Crystal record: Cs2LiAlBr6 (Fm-3m)

The starting structure is a calculated one from the Alexandria database (agm002157211).

Structure relaxed by r2SCAN in the program VASP. Also run on that structure: the hybrid HSE06 (Quantum ESPRESSO). Relaxed separately: PBEsol (GPAW) and the machine-learned potential PET-OMAD-S.

Computing times, on virtual CPUs of a shared Intel Xeon server
Method | k-points | One run
r2SCAN (VASP) | 4×4×4 | not given
r2SCAN (GPAW) | 4×4×4 | 2.2 min on 2 CPUs
PBEsol (GPAW) | 4×4×4 | 49 s on 2 CPUs
mBEEF (VASP) | 4×4×4 | not given
HSE06 (Quantum ESPRESSO) | 2×2×2 | not given
PET-OMAD-S | n/a | under 1 s on 1 CPU
One run is the wall time to compute the 10-atom cell from scratch, at fixed geometry with those k-points, plus any analysis of its bands, orbitals and charges, which differs between methods.

The formation energy's elemental references include the Br2 molecule.

Property | r2SCAN | HSE06 | PBEsol | PET-OMAD-S
Band gap (eV) | 3.12 | 3.56 | 2.40 | n/a
Formation energy (eV/atom) | −1.809 | n/a | −1.647 | −1.620
Volume per atom (Å³) | 30.51 | n/a | 29.46 | 29.34
Bulk modulus (GPa) | n/a | n/a | 22 | 21
Harmonic-mean electron mass (m_e) | 0.418 | n/a | 0.369 | n/a
Shear modulus (GPa) | n/a | n/a | 12 | 12
Debye temperature from elasticity (K) | n/a | n/a | 176 | 179
Highest TO phonon at Γ (cm⁻¹) | n/a | n/a | 298 | 294

In r2SCAN the gap is direct; the valence edge is mainly Br p.

At 0 K, PBEsol finds no imaginary vibration at the zone centre.

The crystal is cubic, Fm-3m (No. 225), with a = 10.686 Å. Its sites are Li 4a (0, 0, 0); Al 4b (0, 0, 1/2); Br 24e (0, 0, 0.2635); Cs 8c (1/4, 1/4, 1/4). Li has 6 Br at 2.82 Å; Al has 6 Br at 2.53 Å.